Computed properties of LaGa4 (I4/mmm)

This crystal was built from BaGa4 (I4/mmm) by replacing Ba by La.

Method
Our DFT code relaxed the cell in r2SCAN, with our DFT code's soft PAW datasets, plane waves to 500 eV, Gaussian smearing of 0.1 eV. A copy was also relaxed with the hybrid HSE06 (our DFT code).

Computing times, on virtual CPUs of a shared AMD EPYC server
Method | k-points | One run
r2SCAN (our DFT code) | 9×9×9 | 33 s on 1 CPU
r2SCAN+D3(BJ) (GPAW) | 9×9×9 | not given
MS-B86bl (VASP) | 9×9×9 | not given
HSE06 (our DFT code) | 7×7×7 | 33 s on 4 CPUs
One run is the wall time to compute the 5-atom cell from scratch, at fixed geometry with those k-points, plus any analysis of its bands, orbitals and charges, which differs between methods.

The plasma energy is the unscreened one, from the bands' slopes on the Fermi surface, which was sampled on a fine grid of its own, and not on the k-mesh. It is not the plasmon's energy, which is shifted by transitions between bands. Among metals that have been measured, Drude fits to optical data mostly come within 10% of such values for simple and noble metals. They are up to about 40% lower for transition metals and their compounds, and lower still for strongly correlated ones. The mean over directions is a root mean square, and can be far from the value in any one direction: here the values in the basal plane and along c differ by a factor of up to 2.0. The resistivity is only the part that phonons cause in a perfect, ordered crystal, by the Boltzmann equation with harmonic phonons and no thermal expansion. In tests, half of 74 compounds measured 1.1 to 2 times r2SCAN's value, or 1.2 to 2.1 times PBEsol's, in part from their defects. A quarter measured more, carbides often several times as much, and a few about a third less than was computed. The mean over directions is the inverse of the mean conductivity, and is near a polycrystal's value. HSE06 tends to make a metal's bands too wide and its moments too large, so a GGA is often nearer to measurement.

Structure
data_LaGa4
_symmetry_space_group_name_H-M 'I4/mmm'
_symmetry_Int_Tables_number 139
_cell_length_a 4.505
_cell_length_b 4.505
_cell_length_c 10.073
_cell_angle_alpha 90
_cell_angle_beta 90
_cell_angle_gamma 90
loop_
_atom_site_label
_atom_site_fract_x
_atom_site_fract_y
_atom_site_fract_z
Ga1 0 0.5 0.25
Ga2 0 0 0.3774
La1 0 0 0

Stability
At 0 K, r2SCAN finds no imaginary vibration in a supercell of 135 atoms, though HSE06 finds it unstable against strain.

Properties
Property | Method and value
Formation energy (eV/atom) | r2SCAN gives −0.560, HSE06 gives −0.551
Volume per atom (Å³) | r2SCAN gives 20.44, HSE06 gives 20.59
Resistivity from phonons at 300 K (mean over directions), in μΩ cm | r2SCAN gives 25.3
Drude plasma energy (mean over directions), in eV | r2SCAN gives 5.10

It has no band gap in r2SCAN. It has none in HSE06 either. Local-orbital vdW-DF in the program SIESTA disagrees on the volume per atom, giving 22.69 Å³.